Relaxed structures: CdZnSe2

In CdZnSe2, every Se atom was replaced by S or Te. Each began in the structure of CdZnSe2, and the atoms and the lattice relaxed within its symmetry.

CdZnS2 (R3m), relaxed in LDA (VASP):
{"group": "R3m", "cell": {"a": 3.9, "c": 19.369}, "sites": [["Cd", "3a", 0, 0, 0.5023], ["S", "3a", 0, 0, 0.1175], ["S", "3a", 0, 0, 0.6307], ["Zn", "3a", 0, 0, 0.9995]]}

CdZnS2 (R3m), held on the lattice of CdZnSe2, relaxed in PBEsol (GPAW):
{"group": "R3m", "cell": {"a": 4.127, "c": 20.412}, "sites": [["Cd", "3a", 0, 0, 0.5006], ["S", "3a", 0, 0, 0.1188], ["S", "3a", 0, 0, 0.6298], ["Zn", "3a", 0, 0, 0.0008]]}

CdZnS2 (R3m), held on the lattice of CdZnSe2, relaxed in LDA (VASP):
{"group": "R3m", "cell": {"a": 4.089, "c": 20.244}, "sites": [["Cd", "3a", 0, 0, 0.5008], ["S", "3a", 0, 0, 0.1185], ["S", "3a", 0, 0, 0.63], ["Zn", "3a", 0, 0, 0.0007]]}
